Relaxed structures: MgGeN2

Biaxial strain was applied to MgGeN2 in the (001) plane. Positive strain is tensile. Indices refer to the conventional cell of the ordered crystal (Pna21). The atoms and the rest of the lattice relaxed, so that the only stress is the imposed one.

MgGeN2 (Pna21), -1% biaxial strain in the (001) plane, relaxed in LDA (VASP):
{"group": "Pna2_1", "cell": {"a": 5.405, "b": 6.5, "c": 5.169}, "sites": [["Ge", "4a", 0.0744, 0.1255, 0.0082], ["Mg", "4a", 0.0839, 0.6236, 0.0024], ["N", "4a", 0.061, 0.1076, 0.3659], ["N", "4a", 0.0989, 0.6429, 0.4034]]}

MgGeN2 (Pna21), -2% biaxial strain in the (001) plane, relaxed in LDA (VASP):
{"group": "Pna2_1", "cell": {"a": 5.351, "b": 6.434, "c": 5.201}, "sites": [["Ge", "4a", 0.0748, 0.1252, 0.009], ["Mg", "4a", 0.0837, 0.6238, 0.0048], ["N", "4a", 0.0617, 0.1083, 0.3642], ["N", "4a", 0.098, 0.6423, 0.4019]]}

MgGeN2 (Pna21), -3% biaxial strain in the (001) plane, relaxed in LDA (VASP):
{"group": "Pna2_1", "cell": {"a": 5.296, "b": 6.368, "c": 5.234}, "sites": [["Ge", "4a", 0.0751, 0.1248, 0.0099], ["Mg", "4a", 0.0836, 0.6242, 0.0072], ["N", "4a", 0.0623, 0.1089, 0.3624], ["N", "4a", 0.0971, 0.6417, 0.4004]]}

MgGeN2 (Pna21), -3% biaxial strain in the (001) plane, other dimensions held, relaxed in LDA (VASP):
{"group": "Pna2_1", "cell": {"a": 5.296, "b": 6.368, "c": 5.135}, "sites": [["Ge", "4a", 0.0755, 0.1252, 0.009], ["Mg", "4a", 0.0831, 0.6237, 0.0047], ["N", "4a", 0.0624, 0.109, 0.3655], ["N", "4a", 0.0967, 0.6416, 0.4008]]}
